Crystal record: In3NbP2Cl2 (Fmm2)

This crystal was derived from Tl3NbP2Cl2 (Fmm2; itself made from Tl3NbSe4 by substitution) by replacing Tl by In.

Structure relaxed by r2SCAN+rVV10 in the program VASP. Relaxed separately: rev-vdW-DF2 (Quantum ESPRESSO).

Computing times, on virtual CPUs of a shared Intel Xeon server
Method | k-points | One run
r2SCAN+rVV10 (VASP) | 7×7×7 | not given
rev-vdW-DF2 (Quantum ESPRESSO) | 7×7×7 | 4.2 min on 8 CPUs
MS2 (VASP) | 7×7×7 | not given
HSE06 (VASP) | 4×4×4 | not given
One run is the wall time to compute the 8-atom cell from scratch, at fixed geometry with those k-points, plus any analysis of its bands, orbitals and charges, which differs between methods.

The cell's proportions changed by 29% as it relaxed. The formation energy's elemental references include orthorhombic P. The density of states is a broadened average over interpolated bands, and can be 20% or more from the value at the Fermi level itself.

The crystal is orthorhombic (Fmm2). Its primitive cell in extended XYZ format, in Å:
8
Lattice="0 5.6088 3.1126 5.6086 0 3.1126 5.6086 5.6088 0" pbc="T T T"
P 9.34 5.609 2.27
P 1.877 5.609 2.27
Cl 5.609 2.339 4.255
Cl 5.609 8.879 4.255
Nb 5.609 5.609 0.55
In 5.609 5.609 3.592
In 8.413 8.413 5.41
In 2.804 2.804 2.298

Method | Formation energy (eV/atom) | Volume per atom (Å³) | Density of states at E_F (states/eV per atom)
r2SCAN+rVV10 | −0.457 | 24.48 | 0.10
rev-vdW-DF2 | −0.404 | 25.16 | n/a

It has no band gap in r2SCAN+rVV10. Local-orbital LDA in the program SIESTA disagrees on the volume per atom, giving 22.64 Å³.